Relaxed structures: AlB3P2As2

In AlB3P2As2, every Al atom was replaced by In or Sb. Each began in the structure of AlB3P2As2, and the atoms and the lattice relaxed within its symmetry.

AlB3P2As2 (P3m1), relaxed in rev-vdW-DF2 (VASP):
{"group": "P3m1", "cell": {"a": 3.403, "c": 11.721}, "sites": [["Al", "1a", 0, 0, 0.2569], ["As", "1a", 0, 0, 0.4674], ["As", "1c", "2/3", "1/3", 0.1522], ["B", "1a", 0, 0, 0.7517], ["B", "1c", "2/3", "1/3", 0.5288], ["B", "1c", "2/3", "1/3", 0.9735], ["P", "1a", 0, 0, 0.9219], ["P", "1c", "2/3", "1/3", 0.6977]]}

AlB3P2As2 (P3m1), relaxed in r2SCAN+D3(BJ)-ATM+SOC (our DFT code):
{"group": "P3m1", "cell": {"a": 3.391, "c": 11.631}, "sites": [["Al", "1a", 0, 0, 0.2557], ["As", "1a", 0, 0, 0.4662], ["As", "1c", "2/3", "1/3", 0.1535], ["B", "1a", 0, 0, 0.7519], ["B", "1c", "2/3", "1/3", 0.5274], ["B", "1c", "2/3", "1/3", 0.9752], ["P", "1a", 0, 0, 0.9228], ["P", "1c", "2/3", "1/3", 0.6972]]}

AlB3P2As2 (P3m1), relaxed in rMS-RPBEl (VASP):
{"group": "P3m1", "cell": {"a": 3.41, "c": 11.738}, "sites": [["Al", "1a", 0, 0, 0.2565], ["As", "1a", 0, 0, 0.4673], ["As", "1c", "2/3", "1/3", 0.1524], ["B", "1a", 0, 0, 0.7517], ["B", "1c", "2/3", "1/3", 0.5285], ["B", "1c", "2/3", "1/3", 0.9738], ["P", "1a", 0, 0, 0.9222], ["P", "1c", "2/3", "1/3", 0.6975]]}

InB3P2As2 (P3m1), unstable to distortion according to a learned potential, relaxed in PBEsol (our DFT code):
{"group": "P3m1", "cell": {"a": 3.171, "c": 14.225}, "sites": [["As", "1a", 0, 0, 0.507], ["As", "1c", "2/3", "1/3", 0.0828], ["B", "1a", 0, 0, 0.752], ["B", "1c", "2/3", "1/3", 0.568], ["B", "1c", "2/3", "1/3", 0.9373], ["In", "1a", 0, 0, 0.308], ["P", "1a", 0, 0, 0.8908], ["P", "1c", "2/3", "1/3", 0.704]]}

InB3P2As2 (P3m1), unstable to distortion according to a learned potential, relaxed in rev-vdW-DF2 (VASP):
{"group": "P3m1", "cell": {"a": 3.193, "c": 14.408}, "sites": [["As", "1a", 0, 0, 0.5083], ["As", "1c", "2/3", "1/3", 0.0809], ["B", "1a", 0, 0, 0.752], ["B", "1c", "2/3", "1/3", 0.57], ["B", "1c", "2/3", "1/3", 0.9357], ["In", "1a", 0, 0, 0.3087], ["P", "1a", 0, 0, 0.8898], ["P", "1c", "2/3", "1/3", 0.7046]]}

InB3P2As2 (P3m1), unstable to distortion according to a learned potential, relaxed in r2SCAN+D3(BJ)-ATM+SOC (our DFT code):
{"group": "P3m1", "cell": {"a": 3.18, "c": 14.343}, "sites": [["As", "1a", 0, 0, 0.51], ["As", "1c", "2/3", "1/3", 0.079], ["B", "1a", 0, 0, 0.7509], ["B", "1c", "2/3", "1/3", 0.5682], ["B", "1c", "2/3", "1/3", 0.9349], ["In", "1a", 0, 0, 0.3148], ["P", "1a", 0, 0, 0.8887], ["P", "1c", "2/3", "1/3", 0.7035]]}

InB3P2As2 (P3m1), unstable to distortion according to a learned potential, relaxed in rMS-RPBEl (VASP):
{"group": "P3m1", "cell": {"a": 3.202, "c": 14.913}, "sites": [["As", "1a", 0, 0, 0.5166], ["As", "1c", "2/3", "1/3", 0.0674], ["B", "1a", 0, 0, 0.7498], ["B", "1c", "2/3", "1/3", 0.5735], ["B", "1c", "2/3", "1/3", 0.9275], ["In", "1a", 0, 0, 0.3278], ["P", "1a", 0, 0, 0.8832], ["P", "1c", "2/3", "1/3", 0.7042]]}

InB3P2As2 (P3m1), unstable to distortion according to a learned potential, relaxed in HSE06 (our DFT code):
{"group": "P3m1", "cell": {"a": 3.188, "c": 14.379}, "sites": [["As", "1a", 0, 0, 0.5117], ["As", "1c", "2/3", "1/3", 0.0771], ["B", "1a", 0, 0, 0.75], ["B", "1c", "2/3", "1/3", 0.5678], ["B", "1c", "2/3", "1/3", 0.9334], ["In", "1a", 0, 0, 0.3191], ["P", "1a", 0, 0, 0.8875], ["P", "1c", "2/3", "1/3", 0.7033]]}

InB3P2As2 (P3m1), unstable to distortion according to a learned potential, relaxed in LDA (CP2K):
{"group": "P3m1", "cell": {"a": 3.149, "c": 14.111}, "sites": [["As", "1a", 0, 0, 0.5069], ["As", "1c", "2/3", "1/3", 0.0832], ["B", "1a", 0, 0, 0.7518], ["B", "1c", "2/3", "1/3", 0.5675], ["B", "1c", "2/3", "1/3", 0.9373], ["In", "1a", 0, 0, 0.3086], ["P", "1a", 0, 0, 0.8909], ["P", "1c", "2/3", "1/3", 0.7037]]}

SbB3P2As2 (P3m1), unstable to distortion according to a learned potential, relaxed in PBEsol (our DFT code):
{"group": "P3m1", "cell": {"a": 3.214, "c": 13.733}, "sites": [["As", "1a", 0, 0, 0.5043], ["As", "1c", "2/3", "1/3", 0.0919], ["B", "1a", 0, 0, 0.7492], ["B", "1c", "2/3", "1/3", 0.5586], ["B", "1c", "2/3", "1/3", 0.9408], ["P", "1a", 0, 0, 0.8938], ["P", "1c", "2/3", "1/3", 0.7017], ["Sb", "1a", 0, 0, 0.3098]]}

SbB3P2As2 (P3m1), unstable to distortion according to a learned potential, relaxed in rev-vdW-DF2 (VASP):
{"group": "P3m1", "cell": {"a": 3.238, "c": 13.885}, "sites": [["As", "1a", 0, 0, 0.5056], ["As", "1c", "2/3", "1/3", 0.0903], ["B", "1a", 0, 0, 0.749], ["B", "1c", "2/3", "1/3", 0.5598], ["B", "1c", "2/3", "1/3", 0.9392], ["P", "1a", 0, 0, 0.8927], ["P", "1c", "2/3", "1/3", 0.7019], ["Sb", "1a", 0, 0, 0.3115]]}

SbB3P2As2 (P3m1), unstable to distortion according to a learned potential, relaxed in r2SCAN+D3(BJ)-ATM+SOC (our DFT code):
{"group": "P3m1", "cell": {"a": 3.222, "c": 13.896}, "sites": [["As", "1a", 0, 0, 0.507], ["As", "1c", "2/3", "1/3", 0.0873], ["B", "1a", 0, 0, 0.7486], ["B", "1c", "2/3", "1/3", 0.5599], ["B", "1c", "2/3", "1/3", 0.9382], ["P", "1a", 0, 0, 0.8916], ["P", "1c", "2/3", "1/3", 0.7016], ["Sb", "1a", 0, 0, 0.3158]]}

SbB3P2As2 (P3m1), unstable to distortion according to a learned potential, relaxed in rMS-RPBEl (VASP):
{"group": "P3m1", "cell": {"a": 3.24, "c": 13.914}, "sites": [["As", "1a", 0, 0, 0.5058], ["As", "1c", "2/3", "1/3", 0.0895], ["B", "1a", 0, 0, 0.7489], ["B", "1c", "2/3", "1/3", 0.5597], ["B", "1c", "2/3", "1/3", 0.9388], ["P", "1a", 0, 0, 0.8925], ["P", "1c", "2/3", "1/3", 0.7018], ["Sb", "1a", 0, 0, 0.3131]]}

SbB3P2As2 (P3m1), unstable to distortion according to a learned potential, relaxed in HSE06 (our DFT code):
{"group": "P3m1", "cell": {"a": 3.22, "c": 13.911}, "sites": [["As", "1a", 0, 0, 0.5072], ["As", "1c", "2/3", "1/3", 0.0867], ["B", "1a", 0, 0, 0.7485], ["B", "1c", "2/3", "1/3", 0.5601], ["B", "1c", "2/3", "1/3", 0.9377], ["P", "1a", 0, 0, 0.8913], ["P", "1c", "2/3", "1/3", 0.7017], ["Sb", "1a", 0, 0, 0.3169]]}

SbB3P2As2 (P3m1), unstable to distortion according to a learned potential, relaxed in LDA (CP2K):
{"group": "P3m1", "cell": {"a": 3.195, "c": 13.674}, "sites": [["As", "1a", 0, 0, 0.5051], ["As", "1c", "2/3", "1/3", 0.091], ["B", "1a", 0, 0, 0.7491], ["B", "1c", "2/3", "1/3", 0.5588], ["B", "1c", "2/3", "1/3", 0.9402], ["P", "1a", 0, 0, 0.8934], ["P", "1c", "2/3", "1/3", 0.7016], ["Sb", "1a", 0, 0, 0.3108]]}

SbB3P2As2 (P3m1), held on the lattice of AlB3P2As2, relaxed in r2SCAN (our DFT code):
{"group": "P3m1", "cell": {"a": 3.405, "c": 11.659}, "sites": [["As", "1a", 0, 0, 0.4919], ["As", "1c", "2/3", "1/3", 0.1261], ["B", "1a", 0, 0, 0.75], ["B", "1c", "2/3", "1/3", 0.5397], ["B", "1c", "2/3", "1/3", 0.9555], ["P", "1a", 0, 0, 0.9134], ["P", "1c", "2/3", "1/3", 0.7028], ["Sb", "1a", 0, 0, 0.2706]]}

SbB3P2As2 (P3m1), held on the lattice of AlB3P2As2, relaxed in PBEsol (our DFT code):
{"group": "P3m1", "cell": {"a": 3.371, "c": 11.678}, "sites": [["As", "1a", 0, 0, 0.4942], ["As", "1c", "2/3", "1/3", 0.1223], ["B", "1a", 0, 0, 0.749], ["B", "1c", "2/3", "1/3", 0.5413], ["B", "1c", "2/3", "1/3", 0.9522], ["P", "1a", 0, 0, 0.9121], ["P", "1c", "2/3", "1/3", 0.704], ["Sb", "1a", 0, 0, 0.275]]}

SbB3P2As2 (P3m1), held on the lattice of AlB3P2As2, relaxed in rev-vdW-DF2 (VASP):
{"group": "P3m1", "cell": {"a": 3.403, "c": 11.718}, "sites": [["As", "1a", 0, 0, 0.4943], ["As", "1c", "2/3", "1/3", 0.1222], ["B", "1a", 0, 0, 0.7492], ["B", "1c", "2/3", "1/3", 0.5418], ["B", "1c", "2/3", "1/3", 0.952], ["P", "1a", 0, 0, 0.9117], ["P", "1c", "2/3", "1/3", 0.7038], ["Sb", "1a", 0, 0, 0.2749]]}

SbB3P2As2 (P3m1), held on the lattice of AlB3P2As2, relaxed in r2SCAN+D3(BJ)-ATM+SOC (our DFT code):
{"group": "P3m1", "cell": {"a": 3.391, "c": 11.631}, "sites": [["As", "1a", 0, 0, 0.4922], ["As", "1c", "2/3", "1/3", 0.1256], ["B", "1a", 0, 0, 0.7498], ["B", "1c", "2/3", "1/3", 0.5397], ["B", "1c", "2/3", "1/3", 0.9551], ["P", "1a", 0, 0, 0.9132], ["P", "1c", "2/3", "1/3", 0.7029], ["Sb", "1a", 0, 0, 0.2715]]}

SbB3P2As2 (P3m1), held on the lattice of AlB3P2As2, relaxed in rMS-RPBEl (VASP):
{"group": "P3m1", "cell": {"a": 3.41, "c": 11.738}, "sites": [["As", "1a", 0, 0, 0.4935], ["As", "1c", "2/3", "1/3", 0.1233], ["B", "1a", 0, 0, 0.7492], ["B", "1c", "2/3", "1/3", 0.5412], ["B", "1c", "2/3", "1/3", 0.9527], ["P", "1a", 0, 0, 0.9121], ["P", "1c", "2/3", "1/3", 0.7033], ["Sb", "1a", 0, 0, 0.2747]]}

SbB3P2As2 (P3m1), held on the lattice of AlB3P2As2, relaxed in HSE06 (our DFT code):
{"group": "P3m1", "cell": {"a": 3.397, "c": 11.635}, "sites": [["As", "1a", 0, 0, 0.4924], ["As", "1c", "2/3", "1/3", 0.1257], ["B", "1a", 0, 0, 0.7497], ["B", "1c", "2/3", "1/3", 0.5395], ["B", "1c", "2/3", "1/3", 0.955], ["P", "1a", 0, 0, 0.9133], ["P", "1c", "2/3", "1/3", 0.7029], ["Sb", "1a", 0, 0, 0.2715]]}

SbB3P2As2 (P3m1), held on the lattice of AlB3P2As2, relaxed in LDA (CP2K):
{"group": "P3m1", "cell": {"a": 3.356, "c": 11.562}, "sites": [["As", "1a", 0, 0, 0.4946], ["As", "1c", "2/3", "1/3", 0.1225], ["B", "1a", 0, 0, 0.7489], ["B", "1c", "2/3", "1/3", 0.5409], ["B", "1c", "2/3", "1/3", 0.9522], ["P", "1a", 0, 0, 0.9123], ["P", "1c", "2/3", "1/3", 0.7039], ["Sb", "1a", 0, 0, 0.2748]]}
